Relaxed structures: In5Al2PAs6

Biaxial strain was applied to In5Al2PAs6 in the (001) plane. Positive strain is tensile. Indices refer to the conventional cell of the ordered crystal (Imm2). On the tetragonal axes of the simpler crystal in which Al and In aren't told apart, (001) is of the type {001}. The atoms and the rest of the lattice relaxed, so that the only stress is the imposed one.

In5Al2PAs6 (Imm2), -0.5% biaxial strain in the (001) plane, relaxed in PBEsol (VASP):
{"group": "Imm2", "cell": {"a": 4.182, "b": 4.183, "c": 41.753}, "sites": [["Al", "2a", 0, 0, 0.0329], ["Al", "2a", 0, 0, 0.4678], ["As", "2b", 0, 0.5, 0.0004], ["As", "2b", 0, 0.5, 0.1403], ["As", "2b", 0, 0.5, 0.2854], ["As", "2b", 0, 0.5, 0.4358], ["As", "2b", 0, 0.5, 0.5649], ["As", "2b", 0, 0.5, 0.8604], ["In", "2a", 0, 0, 0.1778], ["In", "2a", 0, 0, 0.3229], ["In", "2a", 0, 0, 0.6028], ["In", "2a", 0, 0, 0.7479], ["In", "2a", 0, 0, 0.8979], ["P", "2b", 0, 0.5, 0.7128]]}

In5Al2PAs6 (Imm2), -1% biaxial strain in the (001) plane, relaxed in PBEsol (VASP):
{"group": "Imm2", "cell": {"a": 4.161, "b": 4.161, "c": 41.979}, "sites": [["Al", "2b", 0, 0.5, 0.0329], ["Al", "2b", 0, 0.5, 0.4678], ["As", "2a", 0, 0, 0.0004], ["As", "2a", 0, 0, 0.1403], ["As", "2a", 0, 0, 0.2854], ["As", "2a", 0, 0, 0.4358], ["As", "2a", 0, 0, 0.565], ["As", "2a", 0, 0, 0.8604], ["In", "2b", 0, 0.5, 0.1778], ["In", "2b", 0, 0.5, 0.3229], ["In", "2b", 0, 0.5, 0.6028], ["In", "2b", 0, 0.5, 0.7479], ["In", "2b", 0, 0.5, 0.8979], ["P", "2a", 0, 0, 0.7128]]}

In5Al2PAs6 (Imm2), -1.5% biaxial strain in the (001) plane, relaxed in PBEsol (VASP):
{"group": "Imm2", "cell": {"a": 4.14, "b": 4.14, "c": 42.203}, "sites": [["Al", "2b", 0, 0.5, 0.033], ["Al", "2b", 0, 0.5, 0.4678], ["As", "2a", 0, 0, 0.0004], ["As", "2a", 0, 0, 0.1403], ["As", "2a", 0, 0, 0.2854], ["As", "2a", 0, 0, 0.4357], ["As", "2a", 0, 0, 0.565], ["As", "2a", 0, 0, 0.8604], ["In", "2b", 0, 0.5, 0.1778], ["In", "2b", 0, 0.5, 0.3229], ["In", "2b", 0, 0.5, 0.6029], ["In", "2b", 0, 0.5, 0.7479], ["In", "2b", 0, 0.5, 0.8979], ["P", "2a", 0, 0, 0.7128]]}

In5Al2PAs6 (Imm2), -1.5% biaxial strain in the (001) plane, other dimensions held, relaxed in PBEsol (VASP):
{"group": "Imm2", "cell": {"a": 4.14, "b": 4.14, "c": 41.524}, "sites": [["Al", "2b", 0, 0.5, 0.0329], ["Al", "2b", 0, 0.5, 0.4679], ["As", "2a", 0, 0, 0.0004], ["As", "2a", 0, 0, 0.1402], ["As", "2a", 0, 0, 0.2854], ["As", "2a", 0, 0, 0.4359], ["As", "2a", 0, 0, 0.5649], ["As", "2a", 0, 0, 0.8605], ["In", "2b", 0, 0.5, 0.1777], ["In", "2b", 0, 0.5, 0.3229], ["In", "2b", 0, 0.5, 0.6028], ["In", "2b", 0, 0.5, 0.7479], ["In", "2b", 0, 0.5, 0.898], ["P", "2a", 0, 0, 0.7128]]}
